Relaxed structures: FeCoHfSi2

One point defect at a time was put into FeCoHfSi2: Fe vacancy; Co-on-Fe antisite; Si-on-Co antisite. The perfect cell has 25 atoms. Its lattice was held, and the atoms relaxed.

FeCoHfSi2 (I-4m2), relaxed in r2SCAN+rVV10:
{"group": "I-4m2", "cell": {"a": 3.757, "c": 9.297}, "sites": [["Co", "2c", 0, 0.5, 0.25], ["Fe", "2d", 0, 0.5, 0.75], ["Hf", "2a", 0, 0, 0], ["Si", "4e", 0, 0, 0.3741]]}

A neutral Fe vacancy in FeCoHfSi2 (I-4m2), 25-atom cell, relaxed in r2SCAN:
{"group": "I-4", "cell": {"a": 8.418, "c": 9.318}, "sites": [["Co", "2a", 0, 0, 0], ["Co", "8g", 0.1013, 0.6944, 0.503], ["Fe", "8g", 0.1049, 0.7005, 0.9966], ["Hf", "2d", 0, 0.5, 0.75], ["Hf", "8g", 0.1028, 0.2032, 0.245], ["Si", "4f", 0, 0.5, 0.1231], ["Si", "8g", 0.0924, 0.1807, 0.61], ["Si", "8g", 0.0981, 0.1979, 0.871]]}

A neutral Fe vacancy in FeCoHfSi2 (I-4m2), 25-atom cell, relaxed in PBEsol:
{"group": "I-4", "cell": {"a": 8.385, "c": 9.321}, "sites": [["Co", "2a", 0, 0, 0], ["Co", "8g", 0.1018, 0.6932, 0.5039], ["Fe", "8g", 0.1055, 0.7003, 0.9955], ["Hf", "2d", 0, 0.5, 0.75], ["Hf", "8g", 0.1034, 0.2037, 0.2449], ["Si", "4f", 0, 0.5, 0.1238], ["Si", "8g", 0.091, 0.1771, 0.6087], ["Si", "8g", 0.098, 0.197, 0.8692]]}

A neutral Fe vacancy in FeCoHfSi2 (I-4m2), 25-atom cell, relaxed in r2SCAN+rVV10:
{"group": "I-4", "cell": {"a": 8.401, "c": 9.297}, "sites": [["Co", "2a", 0, 0, 0], ["Co", "8g", 0.1014, 0.6942, 0.5033], ["Fe", "8g", 0.105, 0.7004, 0.9964], ["Hf", "2d", 0, 0.5, 0.75], ["Hf", "8g", 0.103, 0.2034, 0.245], ["Si", "4f", 0, 0.5, 0.1232], ["Si", "8g", 0.0922, 0.1799, 0.6096], ["Si", "8g", 0.0981, 0.1977, 0.8706]]}

A neutral Co-on-Fe antisite in FeCoHfSi2 (I-4m2), 25-atom cell, relaxed in r2SCAN:
{"group": "I-4", "cell": {"a": 8.418, "c": 9.318}, "sites": [["Co", "2a", 0, 0, 0], ["Co", "2b", 0, 0, 0.5], ["Co", "8g", 0.0992, 0.7016, 0.5002], ["Fe", "8g", 0.0997, 0.6995, 0.9992], ["Hf", "2d", 0, 0.5, 0.75], ["Hf", "8g", 0.1005, 0.2012, 0.2478], ["Si", "4f", 0, 0.5, 0.1241], ["Si", "8g", 0.1003, 0.2002, 0.6255], ["Si", "8g", 0.1008, 0.1998, 0.8762]]}

A neutral Co-on-Fe antisite in FeCoHfSi2 (I-4m2), 25-atom cell, relaxed in PBEsol:
{"group": "I-4", "cell": {"a": 8.385, "c": 9.321}, "sites": [["Co", "2a", 0, 0, 0], ["Co", "2b", 0, 0, 0.5], ["Co", "8g", 0.0993, 0.7014, 0.5002], ["Fe", "8g", 0.0997, 0.6995, 0.9992], ["Hf", "2d", 0, 0.5, 0.75], ["Hf", "8g", 0.1003, 0.201, 0.2481], ["Si", "4f", 0, 0.5, 0.1248], ["Si", "8g", 0.1003, 0.2, 0.626], ["Si", "8g", 0.1008, 0.1998, 0.8756]]}

A neutral Co-on-Fe antisite in FeCoHfSi2 (I-4m2), 25-atom cell, relaxed in r2SCAN+rVV10:
{"group": "I-4", "cell": {"a": 8.401, "c": 9.297}, "sites": [["Co", "2a", 0, 0, 0], ["Co", "2b", 0, 0, 0.5], ["Co", "8g", 0.0992, 0.7017, 0.5002], ["Fe", "8g", 0.0997, 0.6994, 0.9992], ["Hf", "2d", 0, 0.5, 0.75], ["Hf", "8g", 0.1004, 0.2012, 0.2479], ["Si", "4f", 0, 0.5, 0.1242], ["Si", "8g", 0.1003, 0.2001, 0.6256], ["Si", "8g", 0.1008, 0.1998, 0.8761]]}

A neutral Si-on-Co antisite in FeCoHfSi2 (I-4m2), 25-atom cell, relaxed in r2SCAN:
{"group": "I-4", "cell": {"a": 8.418, "c": 9.318}, "sites": [["Co", "8g", 0.1009, 0.1987, 0.2481], ["Fe", "2c", 0, 0.5, 0.25], ["Fe", "8g", 0.0959, 0.2083, 0.7536], ["Hf", "2b", 0, 0, 0.5], ["Hf", "8g", 0.0976, 0.6996, 0.0045], ["Si", "2d", 0, 0.5, 0.75], ["Si", "4e", 0, 0, 0.1257], ["Si", "8g", 0.1009, 0.7038, 0.3691], ["Si", "8g", 0.1035, 0.71, 0.6153]]}

A neutral Si-on-Co antisite in FeCoHfSi2 (I-4m2), 25-atom cell, relaxed in PBEsol:
{"group": "I-4", "cell": {"a": 8.385, "c": 9.321}, "sites": [["Co", "8g", 0.1012, 0.1984, 0.2479], ["Fe", "2c", 0, 0.5, 0.25], ["Fe", "8g", 0.0953, 0.2091, 0.7541], ["Hf", "2b", 0, 0, 0.5], ["Hf", "8g", 0.0979, 0.6994, 0.0048], ["Si", "2d", 0, 0.5, 0.75], ["Si", "4e", 0, 0, 0.1252], ["Si", "8g", 0.1009, 0.7044, 0.3689], ["Si", "8g", 0.1034, 0.71, 0.614]]}

A neutral Si-on-Co antisite in FeCoHfSi2 (I-4m2), 25-atom cell, relaxed in r2SCAN+rVV10:
{"group": "I-4", "cell": {"a": 8.401, "c": 9.297}, "sites": [["Co", "8g", 0.1009, 0.1987, 0.248], ["Fe", "2c", 0, 0.5, 0.25], ["Fe", "8g", 0.0959, 0.2083, 0.7536], ["Hf", "2b", 0, 0, 0.5], ["Hf", "8g", 0.0976, 0.6996, 0.0044], ["Si", "2d", 0, 0.5, 0.75], ["Si", "4e", 0, 0, 0.1256], ["Si", "8g", 0.1008, 0.7038, 0.3692], ["Si", "8g", 0.1035, 0.71, 0.6153]]}
